Relaxed structures: SrAu2As2

In SrAu2As2, every Au atom was replaced by Ni, Zn, Pd or Ag. Each began in the structure of SrAu2As2, and the atoms and the lattice relaxed within its symmetry.

SrZn2As2 (P4/nmm), unstable to distortion according to a learned potential, relaxed in PBEsol (VASP):
{"group": "P4/nmm", "origin": 2, "cell": {"a": 4.704, "c": 9.358}, "sites": [["As", "2b", 0.25, 0.75, 0.5], ["As", "2c", 0.25, 0.25, 0.8774], ["Sr", "2c", 0.25, 0.25, 0.2581], ["Zn", "2a", 0.25, 0.75, 0], ["Zn", "2c", 0.25, 0.25, 0.6113]]}

SrPd2As2 (P4/nmm), held on the lattice of SrAu2As2, relaxed in PBEsol (VASP):
{"group": "P4/nmm", "origin": 2, "cell": {"a": 4.529, "c": 10.55}, "sites": [["As", "2b", 0.25, 0.75, 0.5], ["As", "2c", 0.25, 0.25, 0.8728], ["Pd", "2a", 0.25, 0.75, 0], ["Pd", "2c", 0.25, 0.25, 0.6203], ["Sr", "2c", 0.25, 0.25, 0.2477]]}
